Relaxed structures: PdV2S2Se4

One point defect at a time was put into PdV2S2Se4: Pd-on-S antisite; V vacancy; Se vacancy (3-fold site). The perfect cell has 27 atoms. Its lattice was held, and the atoms relaxed.

PdV2S2Se4 (C2/m), relaxed in rVV10:
{"group": "C2/m", "cell": {"a": 12.298, "b": 3.196, "c": 10.014, "beta": 113.9}, "sites": [["Pd", "2a", 0, 0, 0], ["S", "4i", 0.2089, 0, 0.1313], ["Se", "4i", 0.003, 0, 0.2509], ["Se", "4i", 0.1643, 0.5, 0.5494], ["V", "4i", 0.1726, 0.5, 0.2855]]}

A neutral Pd-on-S antisite in PdV2S2Se4 (C2/m), 27-atom cell, relaxed in rVV10:
27
Lattice="-6.145 -4.7943 -0.2218 -6.145 4.7943 -0.2218 4.3854 0 -9.0028" pbc="T T T"
Pd -1.758 -1.658 -9.203
Pd -1.758 1.658 -9.203
Pd 4.372 0 -9.002
Pd -5.51 0 -8.205
S 0.244 -1.654 -7.949
S 0.244 1.654 -7.949
Se -8.914 0 -7.198
Se -2.849 -1.575 -6.957
Se -2.849 1.575 -6.957
V -0.941 -3.126 -6.57
V -0.887 0 -6.571
V -0.941 3.126 -6.57
Se -5.679 0 -5.597
Se 0.36 -1.585 -4.995
Se 0.36 1.585 -4.995
Se -2.147 -3.211 -4.2
Se -2.169 0 -4.179
Se -2.147 3.211 -4.2
V -7.065 0 -2.834
V -0.908 -1.593 -2.616
V -0.908 1.593 -2.616
Se -5.126 -1.581 -2.496
Se -5.126 1.581 -2.496
Se 1.051 0 -2.235
S -8.159 -1.574 -1.426
S -8.159 1.574 -1.426
S -2.041 0 -1.276

A neutral Pd-on-S antisite in PdV2S2Se4 (C2/m), 27-atom cell, relaxed in r2SCAN+rVV10:
27
Lattice="-6.0916 -4.74 -0.2027 -6.0916 4.74 -0.2027 4.3704 0 -8.8673" pbc="T T T"
Pd -1.717 -1.635 -9.055
Pd -1.717 1.635 -9.055
Pd 4.349 0 -8.865
Pd -5.504 0 -8.021
S 0.249 -1.651 -7.818
S 0.249 1.651 -7.818
Se -8.811 0 -7.063
Se -2.79 -1.554 -6.856
Se -2.79 1.554 -6.856
V -0.859 0 -6.457
V -0.923 -3.099 -6.442
V -0.923 3.099 -6.442
Se -5.654 0 -5.428
Se 0.349 -1.569 -4.91
Se 0.349 1.569 -4.91
Se -2.108 -3.168 -4.133
Se -2.106 0 -4.123
Se -2.108 3.168 -4.133
V -6.976 0 -2.8
V -0.883 -1.574 -2.586
V -0.883 1.574 -2.586
Se -5.081 -1.57 -2.431
Se -5.081 1.57 -2.431
Se 1.039 0 -2.185
S -8.061 -1.555 -1.403
S -8.061 1.555 -1.403
S -2.007 0 -1.262

A neutral V vacancy in PdV2S2Se4 (C2/m), 27-atom cell, relaxed in rVV10:
26
Lattice="-6.145 -4.7943 -0.2218 -6.145 4.7943 -0.2218 4.3854 0 -9.0028" pbc="T T T"
Pd -1.642 -1.598 -9.18
S -5.894 0.005 -8.171
S 0.251 1.593 -7.95
S 0.286 -1.598 -7.774
Se -2.843 1.642 -7.072
Se -2.843 4.75 -7.072
Se -2.876 -1.598 -7.036
V -7.039 -1.598 -6.836
V -7.118 1.546 -6.817
V -0.973 0.052 -6.595
Se -5.782 0.056 -5.263
Se 0.363 1.542 -5.041
Se -0.353 -1.598 -4.655
Se -2.275 -3.276 -4.323
Se -2.275 0.08 -4.323
Se -2.156 3.196 -4.198
V -7.05 0.116 -2.841
V -0.905 1.482 -2.619
Se -4.864 -4.346 -2.43
Se -4.823 -1.598 -2.373
Se -4.864 1.15 -2.43
S -7.992 -1.598 -1.505
S -8.047 1.587 -1.548
S -1.902 0.011 -1.326
Pd -6.065 -4.704 -0.279
Pd -6.065 1.508 -0.279

A neutral V vacancy in PdV2S2Se4 (C2/m), 27-atom cell, relaxed in r2SCAN+rVV10:
26
Lattice="-6.0916 -4.74 -0.2027 -6.0916 4.74 -0.2027 4.3704 0 -8.8673" pbc="T T T"
Pd -1.614 -1.58 -9.037
S -5.829 0.009 -8.018
S 0.263 1.571 -7.815
S 0.272 -1.58 -7.644
Se -2.779 1.626 -6.974
Se -2.779 4.694 -6.974
Se -2.821 -1.58 -6.933
V -6.958 -1.58 -6.703
V -7.055 1.525 -6.682
V -0.963 0.055 -6.479
Se -5.732 0.068 -5.164
Se 0.359 1.512 -4.961
Se -0.428 -1.58 -4.49
Se -2.226 -3.24 -4.246
Se -2.226 0.08 -4.246
Se -2.102 3.16 -4.14
V -6.974 0.096 -2.796
V -0.882 1.484 -2.593
Se -4.82 -4.259 -2.36
Se -4.82 1.099 -2.36
Se -4.78 -1.58 -2.318
S -7.919 -1.58 -1.472
S -7.947 1.559 -1.512
S -1.855 0.021 -1.309
Pd -6.002 -4.632 -0.26
Pd -6.002 1.472 -0.26

A neutral Se vacancy (3-fold site) in PdV2S2Se4 (C2/m), 27-atom cell, spin-polarized, relaxed in rVV10:
26
Lattice="-6.145 -4.7943 -0.2218 -6.145 4.7943 -0.2218 4.3854 0 -9.0028" pbc="T T T"
Pd -1.733 -4.752 -9.212
Pd -1.733 1.555 -9.212
S -5.859 -0.023 -8.18
S 0.286 1.622 -7.958
S 0.007 -1.598 -7.921
Se -2.791 -4.639 -6.967
Se -2.791 1.443 -6.967
V -6.996 -1.598 -6.797
V -6.92 1.483 -6.748
V -0.775 0.115 -6.526
Se -5.729 3.196 -5.256
Se -5.681 -3.157 -5.223
Se -5.681 -0.04 -5.223
Se -2.159 -3.159 -4.244
Se -2.159 -0.037 -4.244
Se -2.182 3.196 -4.249
V -7.069 0.002 -2.887
V -0.924 1.596 -2.665
V -0.869 -1.598 -2.637
Se -5.153 -1.598 -2.477
Se -5.095 1.588 -2.484
Se 1.05 0.01 -2.262
S -8.219 -1.598 -1.534
S -8.124 1.606 -1.475
S -1.979 -0.008 -1.254
Pd -6.271 -1.598 -0.237

A neutral Se vacancy (3-fold site) in PdV2S2Se4 (C2/m), 27-atom cell, spin-polarized, relaxed in r2SCAN+rVV10 (doubtful):
26
Lattice="-6.0916 -4.74 -0.2027 -6.0916 4.74 -0.2027 4.3704 0 -8.8673" pbc="T T T"
S -5.813 -0.031 -8.043
S 0.027 -1.58 -7.792
S 0.279 1.611 -7.84
Se -2.732 -4.558 -6.869
Se -2.732 1.398 -6.869
V -6.948 -1.58 -6.662
V -6.82 1.467 -6.59
V -0.728 0.113 -6.388
Se -5.623 -3.112 -5.095
Se -5.623 -0.048 -5.095
Se -5.658 3.16 -5.136
Se -2.111 -3.118 -4.175
Se -2.111 -0.042 -4.175
Se -2.139 3.16 -4.181
V -7.002 0.008 -2.839
V -0.855 -1.58 -2.609
V -0.911 1.572 -2.637
Se -5.13 -1.58 -2.386
Se -5.064 1.573 -2.427
Se 1.028 0.007 -2.224
S -8.12 -1.58 -1.495
S -8.045 1.586 -1.444
S -1.954 -0.006 -1.241
Pd -6.074 -4.712 -0.201
Pd -6.219 -1.58 -0.216
Pd -6.074 1.552 -0.201
